Crystal record: LuNi4Ge (F-43m)

LuNi4Ge was modelled from LuNi4Sn (F-43m) by replacing Sn by Ge.

Method
Structure relaxed by r2SCAN in our DFT code. Relaxed separately: the hybrid HSE06 (our DFT code).

Computing times, on virtual CPUs of a shared AMD EPYC server
Method | k-points | One run
r2SCAN (our DFT code) | 9×9×9 | 36 s on 1 CPU
r2SCAN+rVV10 (our DFT code) | 9×9×9 | 20 s on 1 CPU
rMS-RPBEl (VASP) | 9×9×9 | not given
HSE06 (our DFT code) | 7×7×7 | 38 s on 4 CPUs
HSE12s (our DFT code) | 7×7×7 | 39 s on 4 CPUs
PBEsol+DMFT (w2dynamics) | 16×16×16 | not given
One run is the wall time to compute the 6-atom cell from scratch, at fixed geometry with those k-points, plus any analysis of its bands, orbitals and charges, which differs between methods. DMFT's k-points and times are for primitive cells, which can have fewer atoms, and one run covers its bands and all the iterations of its loop.

A machine-learned potential finds that this structure, once disturbed, distorts and gains at least 15 meV per atom. The properties listed below are for a state with no moment on Ni. The plasma energy is the unscreened one, from the bands' slopes on the Fermi surface, which was sampled on a fine grid of its own, and not on the k-mesh. It is not the plasmon's energy, which is shifted by transitions between bands. Among metals that have been measured, Drude fits to optical data mostly come within 10% of such values for simple and noble metals. They are up to about 40% lower for transition metals and their compounds, and lower still for strongly correlated ones. The product ρλ of resistivity and mean free path follows from the Fermi surface alone, which was sampled on a fine grid of its own, and not on the k-mesh. It assumes one mean free path λ for all electrons, and gives neither ρ nor λ by itself. The smaller it is, the less resistivity a thin film's or wire's surfaces add. As a guide to real films it is rough: among metals that have been measured, fits to resistivity against thickness match it for some, and are larger for most, at times tenfold. HSE06 tends to make a metal's bands too wide and its moments too large, so a GGA is often nearer to measurement.

Structure
The crystal is cubic (F-43m). Its primitive cell in POSCAR format:
LuNi4Ge
1.0
0 3.4009 3.4009
3.4009 0 3.4009
3.4009 3.4009 0
Ni Ge Lu
4 1 1
Direct
0.3757 0.8729 0.3757
0.3757 0.3757 0.8729
0.3757 0.3757 0.3757
0.8729 0.3757 0.3757
0.75 0.75 0.75
0 0 0

Properties
Property | r2SCAN | HSE06
Formation energy (eV/atom) | −0.313 | −0.280
Volume per atom (Å³) | 13.11 | 13.19
Drude plasma energy (mean over directions), in eV | 3.25 | n/a
Resistivity times mean free path, ρλ (mean over directions), in 10⁻¹⁶ Ω m² | 14.3 | n/a

It has no band gap in r2SCAN, and the states at the Fermi level are mainly Ni d. It has none in HSE06 or HSE12s either. Dynamical mean-field theory (PBEsol+DMFT in w2dynamics; U = 8.5 eV and J = 0.93 eV on Ni d; no 4f states) describes the paramagnet at 600 K. Such results depend on U and J. The paramagnet is a Fermi liquid. It has a mass enhancement of 1.5 and no large unscreened d moment.

Stability
At 0 K, PBEsol in our DFT code finds no imaginary vibration at the zone centre, though HSE06 finds it unstable against strain.